Relaxed structures: Sr2SnO4

In Sr2SnO4, one Sn atom in 4 was replaced by Cu or Cd. All runs used one cell of 28 atoms, in which the atoms and the lattice relaxed.

Sr2SnO4 (started in Cmce), relaxed in vdW-DF-C09 (SIESTA):
{"group": "P2_1/c", "cell": {"a": 6.855, "b": 5.896, "c": 5.727, "beta": 114.68}, "sites": [["O", "4e", 0.0469, 0.25, 0.2734], ["O", "4e", 0.3297, 0.5594, 0.6648], ["Sn", "2a", 0, 0, 0], ["Sr", "4e", 0.2928, 0.5157, 0.1464]]}

Cu substituting for Sn in Sr2SnO4 (Cmce), 1 in 4, spin-polarized, relaxed in HSE06 (our DFT code):
28
Lattice="2.8461 -6.2082 -0.0053 5.6534 -0.0128 5.7033 -5.6916 0.0054 5.7404" pbc="T T T"
Sn 0 0 0
O 1.415 -6.11 1.408
O 4.287 -6.146 1.48
O 2.866 -1.915 2.731
Sr 0.115 -1.82 2.796
Sr 2.88 -4.439 2.898
Sn -2.846 0.003 2.87
Cu 2.827 -0.006 2.852
O 0.176 -4.189 3.143
O 4.212 -0.075 4.218
O -1.406 -0.338 4.275
O 1.45 -0.134 4.267
O 2.741 -4.201 5.423
Sr 5.669 -4.455 5.565
O -2.839 -4.163 5.62
Sr 0.003 -4.394 5.734
Sr 2.805 -1.822 5.704
Sn -0.019 -0.004 5.722
O 5.647 -2.053 5.819
Sr -2.861 -1.761 5.873
O 0.066 -2.014 6.015
O 1.358 -6.082 7.171
O 4.214 -5.878 7.163
O 2.632 -2.027 8.296
Sr -0.072 -1.777 8.541
Sr 2.693 -4.396 8.642
O -0.059 -4.301 8.707
O 1.393 -0.106 10.03

Cu substituting for Sn in Sr2SnO4 (Cmce), 1 in 4, spin-polarized, relaxed in PBEsol (our DFT code):
28
Lattice="2.8446 -6.1666 -0.0115 5.6365 -0.0135 5.7126 -5.6934 0.0088 5.7684" pbc="T T T"
Sn 0 0 0
O 1.412 -6.012 1.405
O 2.847 -1.928 2.719
Sr 0.127 -1.81 2.798
Sr 2.878 -4.397 2.91
Sn -2.847 0.004 2.884
Cu 2.818 -0.007 2.856
O 0.187 -4.151 3.211
O 4.199 -0.103 4.224
O -1.409 -0.408 4.287
O 1.438 -0.136 4.283
O 2.702 -4.158 5.404
Sr 5.657 -4.429 5.552
O -2.828 -4.113 5.592
Sr 2.791 -1.81 5.718
Sn -0.028 -0.002 5.74
Sr -0.003 -4.361 5.751
O 5.616 -2.058 5.877
Sr -2.869 -1.742 5.918
O 0.086 -2.013 6.065
O -1.412 -6.069 7.245
O 1.35 -6.035 7.187
O 4.197 -5.764 7.182
O 2.601 -2.02 8.258
Sr -0.09 -1.775 8.56
Sr 2.661 -4.362 8.671
O -0.059 -4.244 8.751
O 1.376 -0.159 10.064

Cu substituting for Sn in Sr2SnO4 (Cmce), 1 in 4, spin-polarized, relaxed in r2SCAN (our DFT code):
28
Lattice="2.8475 -6.2308 -0.0058 5.6587 -0.0112 5.6976 -5.6959 0.0052 5.7336" pbc="T T T"
Sn 0 0 0
O 1.421 -6.152 1.413
O 2.864 -1.931 2.752
Sr 0.109 -1.823 2.803
Cu 2.829 -0.006 2.849
Sr 2.884 -4.447 2.885
Sn -2.848 0.003 2.867
O 0.168 -4.2 3.112
O 4.215 -0.06 4.224
O -1.415 -0.317 4.278
O 1.442 -0.109 4.259
O 2.738 -4.21 5.447
Sr 5.676 -4.467 5.566
O -2.845 -4.176 5.639
Sr 0.006 -4.417 5.738
Sr 2.804 -1.82 5.687
Sn -0.019 -0.003 5.716
O 5.655 -2.061 5.787
Sr -2.866 -1.77 5.86
O 0.073 -2.027 5.979
O 4.225 -5.92 7.147
O -1.405 -6.177 7.201
O 1.368 -6.128 7.167
O 2.642 -2.037 8.313
Sr -0.074 -1.79 8.54
Sr 2.702 -4.414 8.623
O -0.054 -4.305 8.673
O 1.389 -0.085 10.013

Cu substituting for Sn in Sr2SnO4 (Cmce), 1 in 4, spin-polarized, relaxed in r2SCAN+rVV10 (our DFT code):
28
Lattice="2.8357 -6.2188 -0.006 5.638 -0.0098 5.6726 -5.6718 0.0056 5.7052" pbc="T T T"
Sn 0 0 0
O 1.416 -6.14 1.407
O 2.855 -1.93 2.751
Sr 0.101 -1.819 2.795
Cu 2.819 -0.005 2.836
Sr 2.875 -4.433 2.867
Sn -2.836 0.003 2.853
O 0.158 -4.187 3.087
O 1.437 -0.1 4.235
O 4.198 -0.051 4.207
O -1.41 -0.302 4.259
O 2.733 -4.196 5.433
Sr 5.652 -4.454 5.546
O -2.826 -4.165 5.618
Sr 0.005 -4.41 5.714
Sr 2.797 -1.813 5.658
Sn -0.017 -0.002 5.689
O 5.628 -2.058 5.754
Sr -2.85 -1.769 5.826
O 0.069 -2.027 5.939
O 1.365 -6.123 7.137
O 4.212 -5.921 7.112
O -1.396 -6.172 7.165
O 2.644 -2.036 8.285
Sr -0.073 -1.79 8.505
Sr 2.701 -4.404 8.577
O -0.053 -4.293 8.621
O 1.386 -0.083 9.965

Cu substituting for Sn in Sr2SnO4 (Cmce), 1 in 4, spin-polarized, relaxed in vdW-DF-C09 (SIESTA):
28
Lattice="2.8477 -6.2103 -0.0133 5.6465 -0.0102 5.7521 -5.7016 0.0096 5.8064" pbc="T T T"
Sn 0 0 0
O 1.406 -5.968 1.405
O 4.287 -6.135 1.493
O 2.861 -1.967 2.75
Sr 0.116 -1.83 2.814
Sr 2.891 -4.439 2.928
Sn -2.851 0.005 2.903
Cu 2.823 -0.005 2.876
O 0.157 -4.176 3.278
O -1.405 -0.453 4.312
O 1.447 -0.134 4.297
O 2.698 -4.177 5.429
Sr 5.654 -4.456 5.569
O -2.788 -4.128 5.599
Sr 2.807 -1.814 5.737
Sr -0.014 -4.397 5.808
Sn -0.028 0 5.779
O 5.581 -2.083 5.946
Sr -2.862 -1.755 5.976
O 0.094 -2.034 6.116
O 1.345 -6.077 7.248
O 4.197 -5.758 7.233
O 2.635 -2.035 8.267
Sr -0.098 -1.772 8.617
Sr 2.676 -4.381 8.732
O -0.069 -4.244 8.795
O 1.387 -0.243 10.14
O -1.495 -0.076 10.052

Cd substituting for Sn in Sr2SnO4 (Cmce), 1 in 4, spin-polarized, relaxed in HSE06 (our DFT code):
28
Lattice="2.8199 -6.2673 0.0013 5.7346 0.0424 5.8432 -5.736 -0.045 5.8445" pbc="T T T"
Sn 0 0 0
O 1.522 -6.041 1.602
O 2.942 -2.131 2.517
Sr -0.079 -1.88 2.838
Sn -2.868 -0.023 2.922
Cd 2.867 0.021 2.922
Sr 2.966 -4.462 3.006
O -0.142 -4.265 3.218
O 1.269 -0.33 4.274
O -1.568 -0.213 4.52
O 4.182 -0.32 4.567
O -3.02 -4.293 5.507
O 2.807 -4.24 5.539
Sr 0.052 -4.43 5.754
Sr 5.778 -4.388 5.782
Sn -0.001 -0.001 5.844
Sr -2.96 -1.882 5.907
Sr 2.766 -1.84 5.935
O 0.011 -2.029 6.15
O 5.838 -1.977 6.182
O -1.364 -5.95 7.122
O 4.386 -6.057 7.169
O 1.55 -5.94 7.415
O 2.961 -2.005 8.471
Sr -0.148 -1.808 8.684
Sr 2.898 -4.39 8.851
O -0.123 -4.139 9.172
O 1.296 -0.229 10.087

Cd substituting for Sn in Sr2SnO4 (Cmce), 1 in 4, spin-polarized, relaxed in PBEsol (our DFT code):
28
Lattice="2.8456 -6.2033 0 5.7036 0.006 5.9057 -5.7012 -0.0045 5.9033" pbc="T T T"
Sn 0 0 0
O 1.439 -5.944 1.498
O 2.866 -2.121 2.509
Sr 0.02 -1.831 2.861
Sn -2.851 -0.002 2.952
Cd 2.852 0.003 2.953
Sr 2.907 -4.412 3.052
O -0.039 -4.175 3.276
O -1.432 -0.226 4.432
O 1.391 -0.4 4.468
O 4.28 -0.383 4.501
O -2.909 -4.181 5.533
O 2.914 -4.17 5.557
Sr -0.007 -4.384 5.786
Sr 5.711 -4.382 5.831
Sn 0.001 0.001 5.904
Sr -2.863 -1.819 5.978
Sr 2.855 -1.818 6.023
O -0.067 -2.032 6.252
O 5.757 -2.021 6.276
O -1.432 -5.819 7.308
O 1.457 -5.802 7.341
O 4.28 -5.976 7.377
O 2.887 -2.027 8.533
Sr -0.059 -1.79 8.757
Sr 2.828 -4.371 8.948
O -0.018 -4.081 9.3
O 1.408 -0.257 10.311

Cd substituting for Sn in Sr2SnO4 (Cmce), 1 in 4, spin-polarized, relaxed in r2SCAN (our DFT code):
28
Lattice="2.8533 -6.2687 0.0006 5.7223 0.0069 5.883 -5.7187 -0.006 5.8794" pbc="T T T"
Sn 0 0 0
O 1.449 -6.054 1.499
O 2.871 -2.148 2.535
Sr 0.016 -1.852 2.859
Sn -2.859 -0.003 2.94
Cd 2.861 0.003 2.942
Sr 2.915 -4.469 3.033
O -0.04 -4.235 3.218
O 1.384 -0.348 4.435
O -1.446 -0.182 4.427
O 4.291 -0.341 4.489
O -2.92 -4.242 5.551
O 2.913 -4.23 5.584
Sr -0.004 -4.432 5.776
Sr 5.735 -4.427 5.822
Sr -2.878 -1.841 5.941
Sn 0.002 0 5.881
Sr 2.861 -1.835 5.987
O -0.056 -2.038 6.179
O 5.777 -2.026 6.212
O 4.303 -6.085 7.336
O -1.434 -5.927 7.274
O 1.473 -5.92 7.328
O 2.897 -2.033 8.546
Sr -0.058 -1.799 8.73
Sr 2.841 -4.416 8.905
O -0.014 -4.12 9.228
O 1.408 -0.214 10.264

Cd substituting for Sn in Sr2SnO4 (Cmce), 1 in 4, spin-polarized, relaxed in r2SCAN+rVV10 (our DFT code):
28
Lattice="2.8237 -6.2625 -0.0003 5.6961 0.023 5.84 -5.697 -0.0226 5.841" pbc="T T T"
Sn 0 0 0
O 1.482 -6.056 1.544
O 2.875 -2.142 2.542
Sr -0.018 -1.863 2.84
Sn -2.849 -0.011 2.92
Cd 2.848 0.012 2.92
Sr 2.918 -4.466 3.003
O -0.08 -4.238 3.186
O 1.318 -0.316 4.339
O 4.21 -0.308 4.51
O -1.501 -0.182 4.456
O -2.937 -4.25 5.533
O 2.852 -4.221 5.558
Sr 0.018 -4.428 5.75
Sr 5.714 -4.41 5.778
Sn 0 0 5.841
Sr -2.891 -1.852 5.902
Sr 2.805 -1.834 5.931
O -0.029 -2.041 6.123
O 5.76 -2.012 6.148
O 4.324 -6.08 7.225
O -1.387 -5.954 7.171
O 1.504 -5.946 7.342
O 2.902 -2.025 8.495
Sr -0.095 -1.796 8.678
Sr 2.84 -4.399 8.84
O -0.053 -4.12 9.139
O 1.341 -0.206 10.136

Cd substituting for Sn in Sr2SnO4 (Cmce), 1 in 4, spin-polarized, relaxed in vdW-DF-C09 (SIESTA):
28
Lattice="2.8276 -6.2433 0 5.7373 0.0377 5.9359 -5.7325 -0.035 5.9311" pbc="T T T"
Sn 0 0 0
O 1.514 -5.952 1.608
O 2.94 -2.127 2.528
Sr -0.06 -1.85 2.874
Sn -2.866 -0.017 2.966
Cd 2.869 0.019 2.968
Sr 2.965 -4.448 3.065
O -0.132 -4.207 3.312
O 1.31 -0.395 4.392
O 4.21 -0.364 4.619
O -1.541 -0.264 4.556
O -2.993 -4.22 5.551
O 2.833 -4.181 5.576
Sr 0.044 -4.421 5.822
Sr 5.769 -4.398 5.854
Sn 0.002 0.001 5.934
Sr -2.936 -1.843 6.013
Sr 2.789 -1.82 6.045
O -0.001 -2.06 6.291
O 5.825 -2.02 6.316
O -1.378 -5.876 7.248
O 4.373 -5.977 7.311
O 1.522 -5.845 7.475
O 2.965 -2.033 8.555
Sr -0.132 -1.793 8.802
Sr 2.892 -4.391 8.993
O -0.107 -4.113 9.339
O 1.318 -0.289 10.259
